Relaxed structures: Sr2Pt5Cd5

The amount of Ba in Sr2Pt5Cd5 was varied, by putting it in place of one Sr atom in cells of 36 and 24 atoms. In each cell the atoms and the lattice relaxed.

Ba substituting for Sr in Sr2Pt5Cd5 (Amm2), 16.7% Ba, relaxed in PBEsol:
36
Lattice="9.1665 0 0.0026 0.0027 0 9.4913 -0.0014 -8.5389 -4.7457" pbc="T T T"
Pt 2.281 -5.713 -3.17
Cd 4.59 -7.082 -2.463
Pt 9.156 -7.071 -2.265
Pt 0.031 -4.297 -2.283
Cd 6.904 -2.91 -1.576
Cd 2.27 -2.828 -1.538
Pt 4.596 -2.844 -0.097
Sr 2.044 -5.694 -0.005
Sr 7.133 -5.701 -0.001
Cd 9.159 -2.852 0.093
Pt 6.884 -2.91 1.612
Pt 2.282 -2.826 1.575
Cd 4.594 -7.133 2.255
Cd 4.553 -4.255 2.258
Cd 4.591 -1.457 2.283
Pt 0 -7.132 2.442
Pt 0.032 -4.242 2.463
Pt 9.157 -1.468 2.481
Cd 2.272 -5.711 3.207
Cd 6.905 -5.629 3.17
Cd 2.257 0 3.168
Cd 6.903 0 3.244
Pt 4.598 -5.695 4.648
Pt 4.556 0 4.645
Sr 2.045 -2.845 4.741
Sr 7.134 -2.838 4.745
Cd 9.161 -5.687 4.839
Cd 0.025 0 4.834
Pt 2.286 0 6.347
Pt 6.889 0 6.289
Pt 6.885 -5.629 6.358
Cd 4.554 -4.284 7.003
Cd 4.595 -1.406 7
Pt 0.001 -1.407 7.187
Sr 2.056 0 9.481
Ba 7.063 0 9.48

Ba substituting for Sr in Sr2Pt5Cd5 (Amm2), 25% Ba, relaxed in PBEsol:
24
Lattice="0 -5.7088 0 9.1498 0 0.005 0.0052 0 9.5124" pbc="T T T"
Cd 9.141 -2.854 0.094
Pt 2.278 -2.854 1.573
Pt 6.872 -2.854 1.638
Cd 4.565 -4.254 2.289
Cd 4.565 -1.454 2.289
Pt 0.007 -4.243 2.483
Pt 0.007 -1.466 2.483
Cd 2.258 0 3.188
Cd 6.893 0 3.253
Sr 7.117 -2.854 4.744
Pt 4.556 0 4.66
Sr 2.041 -2.854 4.752
Cd 0.02 0 4.845
Pt 6.878 0 6.316
Pt 2.285 0 6.355
Cd 4.576 -4.3 7.018
Cd 4.576 -1.409 7.018
Pt 0.021 -4.3 7.202
Pt 0.021 -1.409 7.202
Cd 6.898 -2.854 7.9
Cd 2.276 -2.854 7.971
Pt 4.601 -2.854 9.422
Sr 2.06 0 9.501
Ba 7.055 0 9.514
